Relaxed structures: Mn2Fe2N

A uniaxial stress strained Mn2Fe2N along [001]. Positive strain is tensile. Indices refer to the conventional cell of the ordered crystal (Cmmm). The atoms and the rest of the lattice relaxed, so that the only stress is the imposed one.

Mn2Fe2N (Cmmm), spin-polarized, relaxed in PBEsol (Quantum ESPRESSO):
{"group": "Cmmm", "cell": {"a": 5.673, "b": 6.452, "c": 2.754}, "sites": [["Fe", "4j", 0, 0.2831, 0.5], ["Mn", "4g", 0.2413, 0, 0], ["N", "2d", 0, 0, 0.5]]}

Mn2Fe2N (Cmmm), -0.75% uniaxial strain along [001], spin-polarized, relaxed in PBEsol (Quantum ESPRESSO):
{"group": "Cmmm", "cell": {"a": 5.677, "b": 6.471, "c": 2.733}, "sites": [["Fe", "4j", 0, 0.2827, 0.5], ["Mn", "4g", 0.2419, 0, 0], ["N", "2d", 0, 0, 0.5]]}

Mn2Fe2N (Cmmm), -1.5% uniaxial strain along [001], spin-polarized, relaxed in PBEsol (Quantum ESPRESSO):
{"group": "Cmmm", "cell": {"a": 5.679, "b": 6.49, "c": 2.712}, "sites": [["Fe", "4j", 0, 0.2823, 0.5], ["Mn", "4g", 0.2426, 0, 0], ["N", "2d", 0, 0, 0.5]]}

Mn2Fe2N (Cmmm), -2.25% uniaxial strain along [001], spin-polarized, relaxed in PBEsol (Quantum ESPRESSO):
{"group": "Cmmm", "cell": {"a": 5.679, "b": 6.51, "c": 2.692}, "sites": [["Fe", "4j", 0, 0.2819, 0.5], ["Mn", "4g", 0.2432, 0, 0], ["N", "2d", 0, 0, 0.5]]}

Mn2Fe2N (Cmmm), -2.25% uniaxial strain along [001], other dimensions held, spin-polarized, relaxed in PBEsol (Quantum ESPRESSO):
{"group": "Cmmm", "cell": {"a": 5.674, "b": 6.453, "c": 2.692}, "sites": [["Fe", "4j", 0, 0.2831, 0.5], ["Mn", "4g", 0.2433, 0, 0], ["N", "2d", 0, 0, 0.5]]}
